Relaxed structures: PtSeTe

In PtSeTe, one Se atom in 12 (site 2 of 2) was replaced by S or Sb. All runs used one cell of 36 atoms, in which the atoms and the lattice relaxed.

PtSeTe (C2/m), relaxed in HSE06+D3(BJ):
{"group": "C2/m", "cell": {"a": 11.922, "b": 3.864, "c": 11.849, "beta": 111.35}, "sites": [["Pt", "2b", 0, 0.5, 0], ["Pt", "2c", 0, 0, 0.5], ["Pt", "4i", 0.2398, 0.5, 0.7438], ["Se", "4i", 0.0962, 0, 0.7268], ["Se", "4i", 0.1418, 0.5, 0.5164], ["Te", "4i", 0.1047, 0.5, 0.2405], ["Te", "4i", 0.1545, 0, 0.0182]]}

S substituting for Se (site 2 of 2) in PtSeTe (C2/m), 1 in 12, relaxed in r2SCAN+D3(BJ):
36
Lattice="6.2595 5.8218 -0.405 -6.2595 5.8218 0.405 5.9624 0 10.9234" pbc="T T T"
Te 4.461 5.822 -0.063
Pt -0.009 5.822 0.012
Te -1.8 3.877 0.344
Te -1.8 7.767 0.344
Pt 4.512 5.822 2.601
Te 0.034 1.944 2.677
Te 0.019 5.822 2.703
Te 0.034 9.7 2.677
Pt -1.77 3.874 3.004
Se 2.854 3.902 2.955
Se 2.854 7.742 2.955
Pt -1.77 7.769 3.004
Se -3.411 5.822 3.34
Se 4.56 1.952 5.131
Se 4.627 5.822 5.137
Pt 9.219 5.822 5.05
Se 4.56 9.692 5.131
Pt 2.988 3.911 5.48
Pt 2.988 7.733 5.48
Se 1.363 1.965 5.79
Se 1.363 9.679 5.79
S 1.511 5.822 5.851
Se 9.346 5.822 7.571
Pt 7.712 3.881 7.918
Pt 7.712 7.762 7.918
Se 3.12 3.868 7.997
Se 3.12 7.776 7.997
Te 5.933 1.929 8.213
Te 5.917 5.822 8.245
Te 5.933 9.714 8.213
Pt 1.485 5.822 8.288
Te 7.748 3.883 10.579
Te 7.748 7.761 10.579
Pt 5.957 1.938 10.909
Te 1.488 5.822 10.947
Pt 5.957 9.706 10.909

S substituting for Se (site 2 of 2) in PtSeTe (C2/m), 1 in 12, relaxed in rVV10:
36
Lattice="6.352 5.953 -0.4588 -6.352 5.953 0.4588 5.9672 0 11.0869" pbc="T T T"
Te 4.535 5.953 -0.09
Pt -0.004 5.953 0.018
Te -1.816 3.965 0.376
Te -1.816 7.941 0.376
Pt 4.604 5.953 2.634
Te 0.073 1.986 2.752
Te 0.063 5.953 2.783
Te 0.073 9.92 2.752
Se 2.904 3.989 2.978
Se 2.904 7.917 2.978
Pt -1.766 3.961 3.095
Pt -1.766 7.945 3.095
Se -3.449 5.953 3.423
Pt 9.313 5.953 5.08
Se 4.608 2.002 5.231
Se 4.679 5.953 5.232
Se 4.608 9.904 5.231
Pt 2.985 4.001 5.56
Pt 2.985 7.905 5.56
Se 1.31 2.008 5.857
S 1.465 5.953 5.915
Se 1.31 9.898 5.857
Se 9.394 5.953 7.654
Pt 7.717 3.969 7.995
Pt 7.717 7.937 7.995
Se 3.072 3.957 8.131
Se 3.072 7.949 8.131
Te 5.899 1.976 8.301
Te 5.888 5.953 8.34
Te 5.899 9.93 8.301
Pt 1.394 5.953 8.406
Te 7.775 3.969 10.716
Te 7.775 7.937 10.716
Pt 5.963 1.981 11.072
Te 1.42 5.953 11.126
Pt 5.963 9.925 11.072

S substituting for Se (site 2 of 2) in PtSeTe (C2/m), 1 in 12, relaxed in HSE06+D3(BJ):
36
Lattice="5.9426 5.7838 -0.5602 -5.9426 5.7838 0.5602 5.3658 0 10.5526" pbc="T T T"
Te 4.199 5.784 -0.203
Pt -0.001 5.784 0.018
Te -1.742 3.854 0.363
Te -1.742 7.714 0.363
Pt 4.222 5.784 2.432
Te 0.041 1.929 2.65
Te 0.041 9.638 2.65
Te 0.031 5.784 2.681
Se 2.592 3.873 2.78
Se 2.592 7.695 2.78
Pt -1.738 3.849 2.993
Pt -1.738 7.719 2.993
Se -3.35 5.784 3.326
Pt 8.605 5.784 4.711
Se 4.246 1.946 4.943
Se 4.309 5.784 4.945
Se 4.246 9.622 4.943
Pt 2.681 3.886 5.29
Pt 2.681 7.681 5.29
Se 1.075 1.948 5.61
Se 1.075 9.62 5.61
S 1.212 5.784 5.657
Se 8.697 5.784 7.215
Pt 7.088 3.856 7.562
Pt 7.088 7.712 7.562
Se 2.779 3.846 7.79
Se 2.779 7.722 7.79
Te 5.329 1.92 7.876
Te 5.321 5.784 7.909
Te 5.329 9.647 7.876
Pt 1.168 5.784 8.076
Te 7.104 3.856 10.196
Te 7.104 7.711 10.196
Pt 5.364 1.925 10.54
Pt 5.364 9.642 10.54
Te 1.158 5.784 10.709

Sb substituting for Se (site 2 of 2) in PtSeTe (C2/m), 1 in 12, relaxed in r2SCAN+D3(BJ):
36
Lattice="6.1929 5.8695 -0.4496 -6.1929 5.8695 0.4496 5.8247 0 10.932" pbc="T T T"
Te 4.434 5.869 -0.054
Pt 0.001 1.961 0.023
Pt 0.001 9.778 0.023
Te -1.765 3.922 0.387
Te -1.765 7.817 0.387
Pt 4.465 5.869 2.608
Te 0.065 1.943 2.722
Te 0.11 5.869 2.681
Te 0.065 9.796 2.722
Se 2.862 3.872 2.937
Se 2.862 7.867 2.937
Pt -1.665 3.93 3.057
Pt -1.665 7.809 3.057
Se -3.296 5.869 3.41
Se 4.658 1.878 5.148
Se 4.658 9.861 5.148
Se 4.405 5.869 5.156
Pt 2.878 3.882 5.441
Pt 2.878 7.857 5.441
Sb 1.101 5.869 5.723
Se 1.327 1.913 5.772
Se 1.327 9.826 5.772
Pt -3.213 5.869 5.927
Se 9.183 5.869 7.558
Se 2.912 3.947 7.941
Pt 7.527 3.911 7.871
Se 2.912 7.792 7.941
Pt 7.527 7.828 7.871
Te 5.767 5.869 8.206
Te 5.736 1.966 8.255
Te 5.736 9.773 8.255
Pt 1.277 5.869 8.368
Te 7.592 3.909 10.537
Te 7.592 7.83 10.537
Pt 5.835 5.869 10.901
Te 1.417 5.869 11.093

Sb substituting for Se (site 2 of 2) in PtSeTe (C2/m), 1 in 12, relaxed in rVV10:
36
Lattice="6.3112 6.0006 -0.4699 -6.3112 6.0006 0.4699 5.9157 0 11.1477" pbc="T T T"
Te 4.513 6.001 -0.064
Pt -0.001 2.003 0.024
Pt -0.001 9.998 0.024
Te -1.803 4.005 0.389
Te -1.803 7.996 0.389
Te 0.116 6.001 2.729
Pt 4.562 6.001 2.658
Te 0.08 1.99 2.788
Te 0.08 10.011 2.788
Se 2.913 3.965 2.995
Se 2.913 8.036 2.995
Pt -1.698 4.016 3.118
Pt -1.698 7.985 3.118
Se -3.371 6.001 3.473
Se 4.74 1.917 5.245
Se 4.74 10.084 5.245
Se 4.506 6.001 5.266
Pt 2.932 3.972 5.557
Pt 2.932 8.029 5.557
Sb 1.115 6.001 5.849
Se 1.333 1.966 5.881
Se 1.333 10.036 5.881
Pt -3.292 6.001 6.05
Se 9.338 6.001 7.698
Pt 7.643 3.998 8.019
Pt 7.643 8.003 8.019
Se 2.962 4.03 8.115
Se 2.962 7.971 8.115
Te 5.838 6.001 8.349
Te 5.815 2.005 8.408
Te 5.815 9.997 8.408
Pt 1.287 6.001 8.546
Te 7.714 3.999 10.743
Te 7.714 8.002 10.743
Pt 5.919 6.001 11.108
Te 1.42 6.001 11.33

Sb substituting for Se (site 2 of 2) in PtSeTe (C2/m), 1 in 12, relaxed in HSE06+D3(BJ):
36
Lattice="5.9215 5.8268 -0.5718 -5.9215 5.8268 0.5718 5.3292 0 10.5965" pbc="T T T"
Te 4.194 5.827 -0.189
Pt -0.005 1.947 0.019
Pt -0.005 9.706 0.019
Te -1.735 3.893 0.371
Te -1.735 7.761 0.371
Pt 4.195 5.827 2.45
Te 0.07 5.827 2.631
Te 0.043 1.93 2.68
Te 0.043 9.723 2.68
Se 2.615 3.854 2.791
Se 2.615 7.799 2.791
Pt -1.676 3.897 3.015
Pt -1.676 7.756 3.015
Se -3.284 5.827 3.38
Se 4.38 1.86 4.955
Se 4.155 5.827 4.972
Se 4.38 9.794 4.955
Pt 2.652 3.847 5.282
Pt 2.652 7.806 5.282
Se 1.099 1.91 5.624
Sb 0.896 5.827 5.598
Se 1.099 9.744 5.624
Pt -3.201 5.827 5.881
Se 8.657 5.827 7.253
Pt 7.034 3.882 7.571
Pt 7.034 7.771 7.571
Se 2.681 3.91 7.768
Se 2.681 7.744 7.768
Te 5.269 1.948 7.95
Te 5.287 5.827 7.901
Te 5.269 9.705 7.95
Pt 1.076 5.827 8.21
Te 7.054 3.881 10.212
Te 7.054 7.772 10.212
Pt 5.33 5.827 10.558
Te 1.146 5.827 10.888
